Relaxed structures: Rb2WF4Cl2

Films of Rb2WF4Cl2 with (010) faces were cut to different thicknesses. Each has the bulk's composition, and bare surfaces. Indices refer to the conventional cell of the ordered crystal (C2/m). The in-plane lattice was held at the bulk's, and all atoms relaxed.

Rb2WF4Cl2 (C2/m), relaxed in PBEsol:
{"group": "C2/m", "cell": {"a": 12.04, "b": 6.164, "c": 5.169, "beta": 92.67}, "sites": [["Cl", "4i", 0.1812, 0, 0.8292], ["F", "8j", 0.05, 0.2279, 0.2377], ["Rb", "4i", 0.1421, 0.5, 0.6577], ["W", "2a", 0, 0, 0]]}

The (010) surface of Rb2WF4Cl2 (C2/m), 6.2 Å film, relaxed in r2SCAN:
18
Lattice="5.0676 -0.0026 0 -0.553 12.1109 0 0 0 18.8922" pbc="T T F"
F 3.417 5.277 7.032
F 1.097 6.831 7.032
Cl 0.79 3.874 7.836
Cl 3.725 8.234 7.836
W -0.276 6.055 8.013
Rb 3.354 1.884 8.069
Rb 1.161 10.224 8.069
F 1.113 0.638 9.295
F 3.401 11.471 9.295
F 3.678 5.415 9.597
F 0.837 6.693 9.597
Rb 1.437 4.169 10.823
Rb 3.077 7.939 10.823
W 0 0 10.879
Cl 4.001 2.179 11.057
Cl 0.513 9.929 11.057
F 1.374 0.776 11.86
F 3.141 11.333 11.86

The (010) surface of Rb2WF4Cl2 (C2/m), 6.2 Å film, relaxed in PBEsol:
18
Lattice="5.1689 -0.0008 0 -0.5599 12.0284 0 0 0 18.8922" pbc="T T F"
F 3.622 5.25 7.035
F 0.987 6.777 7.035
Rb 3.374 2.035 7.918
Rb 1.235 9.993 7.918
Cl 0.803 3.881 8.019
Cl 3.806 8.146 8.019
W -0.28 6.014 8.211
F 1.121 0.625 9.143
F 3.488 11.403 9.143
F 3.768 5.389 9.749
F 0.841 6.639 9.749
W 0 0 10.681
Cl 4.085 2.132 10.873
Cl 0.524 9.896 10.873
Rb 1.515 3.979 10.974
Rb 3.094 8.049 10.974
F 1.267 0.763 11.858
F 3.342 11.265 11.858

The (010) surface of Rb2WF4Cl2 (C2/m), 9.2 Å film, relaxed in r2SCAN:
27
Lattice="5.0676 -0.0026 0 -0.553 12.1109 0 0 0 21.9744" pbc="T T F"
F 3.469 5.266 6.749
F 1.046 6.842 6.749
Cl 0.811 3.902 7.77
W -0.276 6.055 7.813
Cl 3.703 8.206 7.77
Rb 3.28 2.049 8.07
Rb 1.234 10.059 8.07
F 3.674 5.361 9.312
F 0.84 6.747 9.312
F 1.165 0.552 9.493
F 3.35 11.557 9.493
W 0 0 10.987
Cl 4.145 2.241 10.987
Rb 1.36 4.536 10.987
Rb 3.154 7.572 10.987
Cl 0.37 9.868 10.987
F 1.165 0.552 12.482
F 3.35 11.557 12.482
F 3.674 5.361 12.663
F 0.84 6.747 12.663
Rb 3.28 2.049 13.905
Rb 1.234 10.059 13.905
Cl 0.811 3.902 14.204
W -0.276 6.055 14.161
Cl 3.703 8.206 14.204
F 3.469 5.266 15.225
F 1.046 6.842 15.225

The (010) surface of Rb2WF4Cl2 (C2/m), 9.2 Å film, relaxed in PBEsol:
27
Lattice="5.1689 -0.0008 0 -0.5599 12.0284 0 0 0 21.9744" pbc="T T F"
F 3.669 5.225 6.654
F 0.94 6.802 6.654
Cl 0.849 3.905 7.829
Cl 3.76 8.123 7.829
W -0.28 6.014 7.858
Rb 3.373 2.16 8.09
Rb 1.236 9.868 8.09
F 3.791 5.301 9.349
F 0.818 6.727 9.349
F 1.214 0.542 9.545
F 3.395 11.486 9.545
W 0 0 10.987
Cl 4.288 2.228 10.987
Rb 1.383 4.5 10.987
Rb 3.226 7.528 10.987
Cl 0.321 9.8 10.987
F 1.214 0.542 12.429
F 3.395 11.486 12.429
F 3.791 5.301 12.626
F 0.818 6.727 12.626
Rb 3.373 2.16 13.885
Rb 1.236 9.868 13.885
Cl 0.849 3.905 14.146
W -0.28 6.014 14.116
Cl 3.76 8.123 14.146
F 3.669 5.225 15.321
F 0.94 6.802 15.321

The (010) surface of Rb2WF4Cl2 (C2/m), 12.3 Å film, relaxed in r2SCAN:
36
Lattice="5.0676 -0.0026 0 -0.553 12.1109 0 0 0 25.0566" pbc="T T F"
F 3.476 5.261 6.788
F 1.039 6.848 6.788
Cl 0.82 3.909 7.803
Cl 3.695 8.2 7.803
W -0.276 6.055 7.859
Rb 3.301 2.044 8.004
Rb 1.214 10.065 8.004
F 1.145 0.579 9.342
F 3.37 11.529 9.342
F 3.672 5.374 9.359
F 0.843 6.734 9.359
W 0 0 10.848
Cl 4.083 2.204 10.961
Rb 1.442 4.448 10.985
Rb 3.073 7.661 10.985
Cl 0.431 9.904 10.961
F 1.179 0.601 12.271
F 3.336 11.508 12.271
F 3.612 5.452 12.786
F 0.903 6.656 12.786
Rb 3.349 1.605 14.071
Cl 0.708 3.848 14.096
Cl 3.807 8.26 14.096
Rb 1.165 10.503 14.071
W -0.276 6.055 14.209
F 1.12 0.678 15.698
F 3.646 5.474 15.714
F 0.868 6.635 15.714
F 3.395 11.43 15.698
Rb 1.49 4.009 17.053
Rb 3.024 8.099 17.053
W 0 0 17.197
Cl 3.971 2.144 17.253
Cl 0.543 9.964 17.253
F 1.315 0.792 18.269
F 3.199 11.316 18.269

The (010) surface of Rb2WF4Cl2 (C2/m), 12.3 Å film, relaxed in PBEsol:
36
Lattice="5.1689 -0.0008 0 -0.5599 12.0284 0 0 0 25.0566" pbc="T T F"
F 3.676 5.229 6.772
F 0.933 6.798 6.772
Cl 0.848 3.909 7.948
Cl 3.761 8.119 7.948
Rb 3.377 2.138 8.019
W -0.28 6.014 7.993
Rb 1.232 9.889 8.019
F 1.191 0.561 9.351
F 3.418 11.467 9.351
F 3.777 5.333 9.477
F 0.832 6.695 9.477
W 0 0 10.813
Cl 4.24 2.208 10.935
Cl 0.369 9.82 10.935
Rb 1.522 4.386 11.081
Rb 3.087 7.642 11.081
F 1.23 0.587 12.199
F 3.379 11.441 12.199
F 3.659 5.427 12.858
F 0.95 6.601 12.858
Rb 3.367 1.628 13.975
Rb 1.242 10.4 13.975
Cl 0.649 3.805 14.122
Cl 3.96 8.222 14.122
W -0.28 6.014 14.243
F 1.112 0.681 15.579
F 3.497 11.347 15.579
F 3.698 5.453 15.706
F 0.911 6.575 15.706
Rb 1.512 3.875 17.037
Rb 3.097 8.153 17.037
W 0 0 17.063
Cl 4.041 2.104 17.109
Cl 0.568 9.923 17.109
F 1.212 0.784 18.285
F 3.397 11.243 18.285
